Relaxed structures: Al2NP

In strained Al2NP, one Al atom in 18 (4-fold site) was replaced by Mg or Sn. All runs used one cell of 36 atoms, in which the atoms and the lattice normal to the strained plane relaxed.

Al2NP (P3m1), under +1% of biaxial strain in the (0001) plane (on the ordered crystal's own axes), relaxed in PBEsol (VASP):
{"group": "P3m1", "cell": {"a": 3.49, "c": 5.741}, "sites": [["Al", "1a", 0, 0, 0.0461], ["Al", "1b", "1/3", "2/3", 0.4577], ["N", "1a", 0, 0, 0.3768], ["P", "1b", "1/3", "2/3", 0.8694]]}

Al2NP (P3m1), under +1% of biaxial strain in the (0001) plane (on the ordered crystal's own axes), relaxed in SCAN (VASP):
{"group": "P3m1", "cell": {"a": 3.49, "c": 5.722}, "sites": [["Al", "1a", 0, 0, 0.0451], ["Al", "1b", "1/3", "2/3", 0.4589], ["N", "1a", 0, 0, 0.3754], ["P", "1b", "1/3", "2/3", 0.8706]]}

Mg substituting for Al (4-fold site) in Al2NP (P3m1), under +1% of biaxial strain in the (0001) plane (on the ordered crystal's own axes), 1 in 18, spin-polarized, relaxed in PBEsol (VASP):
{"group": "R3m", "cell": {"a": 10.469, "c": 17.427}, "sites": [["Al", "3a", 0, 0, 0.6533], ["Al", "3a", 0, 0, 0.9826], ["Al", "9b", 0.1093, 0.5547, 0.5144], ["Al", "9b", 0.1094, 0.2187, 0.1775], ["Al", "9b", 0.111, 0.222, 0.5166], ["Al", "18c", 0.0017, 0.3304, 0.3175], ["Mg", "3a", 0, 0, 0.3129], ["N", "3a", 0, 0, 0.1974], ["N", "3a", 0, 0, 0.5443], ["N", "3a", 0, 0, 0.8737], ["N", "18c", 0.0006, 0.3313, 0.2086], ["P", "9b", 0.1075, 0.5537, 0.0493], ["P", "9b", 0.1086, 0.5543, 0.3771], ["P", "9b", 0.1105, 0.5553, 0.7082]]}

Mg substituting for Al (4-fold site) in Al2NP (P3m1), under +1% of biaxial strain in the (0001) plane (on the ordered crystal's own axes), 1 in 18, spin-polarized, relaxed in SCAN (VASP):
{"group": "R3m", "cell": {"a": 10.469, "c": 17.367}, "sites": [["Al", "3a", 0, 0, 0.6532], ["Al", "3a", 0, 0, 0.9831], ["Al", "9b", 0.1091, 0.2182, 0.1775], ["Al", "9b", 0.1094, 0.5547, 0.5139], ["Al", "9b", 0.1111, 0.5555, 0.1825], ["Al", "18c", 0.0011, 0.3306, 0.3178], ["Mg", "3a", 0, 0, 0.3139], ["N", "3a", 0, 0, 0.1984], ["N", "3a", 0, 0, 0.5444], ["N", "3a", 0, 0, 0.8742], ["N", "18c", 0.0002, 0.3311, 0.209], ["P", "9b", 0.1064, 0.5532, 0.0485], ["P", "9b", 0.109, 0.5545, 0.3767], ["P", "9b", 0.1107, 0.5554, 0.708]]}

Sn substituting for Al (4-fold site) in Al2NP (P3m1), under +1% of biaxial strain in the (0001) plane (on the ordered crystal's own axes), 1 in 18, relaxed in PBEsol (VASP):
{"group": "R3m", "cell": {"a": 10.469, "c": 17.436}, "sites": [["Al", "3a", 0, 0, 0.6501], ["Al", "3a", 0, 0, 0.9826], ["Al", "9b", 0.1094, 0.5547, 0.8459], ["Al", "9b", 0.1104, 0.5552, 0.1839], ["Al", "9b", 0.111, 0.5555, 0.5133], ["Al", "18c", 0.0038, 0.3358, 0.6493], ["N", "3a", 0, 0, 0.2043], ["N", "3a", 0, 0, 0.5405], ["N", "3a", 0, 0, 0.8736], ["N", "18c", 0.0002, 0.3326, 0.2076], ["P", "9b", 0.0912, 0.5456, 0.0478], ["P", "9b", 0.1109, 0.2219, 0.0428], ["P", "9b", 0.111, 0.2219, 0.7095], ["Sn", "3a", 0, 0, 0.3272]]}

Sn substituting for Al (4-fold site) in Al2NP (P3m1), under +1% of biaxial strain in the (0001) plane (on the ordered crystal's own axes), 1 in 18, relaxed in SCAN (VASP):
{"group": "R3m", "cell": {"a": 10.469, "c": 17.391}, "sites": [["Al", "3a", 0, 0, 0.6506], ["Al", "3a", 0, 0, 0.9828], ["Al", "9b", 0.1092, 0.5546, 0.8451], ["Al", "9b", 0.1104, 0.5552, 0.184], ["Al", "9b", 0.1107, 0.5554, 0.5132], ["Al", "18c", 0.003, 0.3351, 0.6497], ["N", "3a", 0, 0, 0.2034], ["N", "3a", 0, 0, 0.5413], ["N", "3a", 0, 0, 0.874], ["N", "18c", 0.0005, 0.3325, 0.2082], ["P", "9b", 0.0918, 0.5459, 0.048], ["P", "9b", 0.1111, 0.2221, 0.709], ["P", "9b", 0.1111, 0.5555, 0.7086], ["Sn", "3a", 0, 0, 0.3266]]}
